Relaxed structures: GeSiO4

One point defect at a time was put into GeSiO4: O vacancy (next to 1 Ge and 2 Si); O vacancy (next to 2 Ge and 1 Si). The perfect cell has 36 atoms. Its lattice was held, and the atoms relaxed.

A neutral O vacancy (next to 2 Ge and 1 Si) in GeSiO4 (P21/c), 36-atom cell, relaxed in PBEsol (VASP):
35
Lattice="-2.123 4.3182 4.6567 -5.1188 -4.3182 -0.0502 2.9958 -4.3182 4.707" pbc="T T T"
O -3.626 -3.498 0.686
O -2.545 -1.315 1.533
O 0.101 -0.846 1.616
Si -3.601 -4.36 2.282
Ge -1.055 -2.184 2.319
Ge -6.258 -1.949 2.57
O -2.155 -3.579 2.948
O -2.213 0.739 2.968
O -4.634 -3.114 3.051
O 0.44 -3.03 3.114
O -3.578 -5.232 3.858
O -3.671 -0.905 3.854
O -0.973 -5.704 4.012
O -0.992 -1.379 4
Ge -2.1 -4.346 4.649
Si -4.616 -2.261 4.572
Ge -2.145 -0.021 4.63
Si -4.676 2.141 4.623
Si 0.442 -2.134 4.723
Ge 2.863 -4.16 4.79
O -3.224 -2.977 5.299
O -3.263 1.352 5.281
O -0.616 -3.439 5.429
O -0.669 0.92 5.396
O 1.836 -2.858 5.464
O -4.662 -1.32 6.157
O 0.396 -1.211 6.242
O -2.032 -5.083 6.335
O -2.07 -0.761 6.331
Si -0.624 -4.32 6.987
Ge -3.171 -2.155 6.973
Si -0.637 0.027 6.998
O -4.31 -3.521 7.646
O -1.682 -3.012 7.752
O -0.597 -0.857 8.59
